Crystal record: ScCo2BSi (I4mm)

The starting structure is a calculated one from the Open Quantum Materials Database.

Structure relaxed by r2SCAN in our DFT code. Relaxed separately: PBEsol (our DFT code).

Computing times, on virtual CPUs of a shared AMD EPYC server
Method | k-points | One run
r2SCAN (our DFT code) | 11×11×11 | 53 s on 1 CPU
PBEsol (our DFT code) | 11×11×11 | 35 s on 1 CPU
r2SCAN-L (VASP) | 11×11×11 | not given
MS2 (GPAW) | 11×11×11 | not given
HSE06 (our DFT code) | 9×9×9 | 41 s on 4 CPUs
HISS (our DFT code) | 9×9×9 | 41 s on 4 CPUs
RPA@r2SCAN (VASP) | n/a | not given
One run is the wall time to compute the 5-atom cell from scratch, at fixed geometry with those k-points, plus any analysis of its bands, orbitals and charges, which differs between methods. The RPA's time for a cell covers about twenty starts of its program, on the primitive cell and several k-meshes, which count as one run.

The properties listed below are for a state with no moment on Co. The plasma energy is the unscreened one, from the bands' slopes on the Fermi surface, which was sampled on a fine grid of its own, and not on the k-mesh. It is not the plasmon's energy, which is shifted by transitions between bands. Among metals that have been measured, Drude fits to optical data mostly come within 10% of such values for simple and noble metals. They are up to about 40% lower for transition metals and their compounds, and lower still for strongly correlated ones. The mean over directions is a root mean square. The resistivity is only the part that phonons cause in a perfect, ordered crystal, by the Boltzmann equation with harmonic phonons and no thermal expansion. In tests, half of 74 compounds measured 1.1 to 2 times r2SCAN's value, or 1.2 to 2.1 times PBEsol's, in part from their defects. A quarter measured more, carbides often several times as much, and a few about a third less than was computed. The mean over directions is the inverse of the mean conductivity, and is near a polycrystal's value.

Property | Method and value
Formation energy (eV/atom) | r2SCAN gives −0.638, PBEsol gives −0.755
Volume per atom (Å³) | r2SCAN gives 11.60, PBEsol gives 11.45
Resistivity from phonons at 300 K (mean over directions), in μΩ cm | r2SCAN gives 10.2, PBEsol gives 9.9
Drude plasma energy (mean over directions), in eV | r2SCAN gives 4.99, PBEsol gives 4.91

It has no band gap in r2SCAN. It has none in HSE06 or HISS either.

At 0 K, r2SCAN finds no imaginary vibration in a supercell of 320 atoms. The RPA's numerical error is about 5 meV per atom in a crystal with a clear gap and 15 in one without, or at times three times that, so it doesn't resolve smaller differences. Its formation energies count from magnetic elements whose own energies can be 0.1 to 0.2 eV per atom off. In RPA@r2SCAN (VASP), at the r2SCAN geometry, this crystal's formation energy from the elements is −0.572 eV/atom.

The crystal is tetragonal (I4mm). Its primitive cell in JSON:
{"lattice_angstrom": [[0.0, -3.6165, 0.0], [-3.6165, 0.0, 0.0], [1.8083, -1.8083, -4.4348]], "species": ["B", "Si", "Sc", "Co", "Co"], "fractional": [[0.6213, 0.3787, 0.7574], [0.3758, 0.6242, 0.2483], [0.0006, 0.9994, 0.9988], [0.7313, 0.7687, 0.5374], [0.2313, 0.2687, 0.5374]]}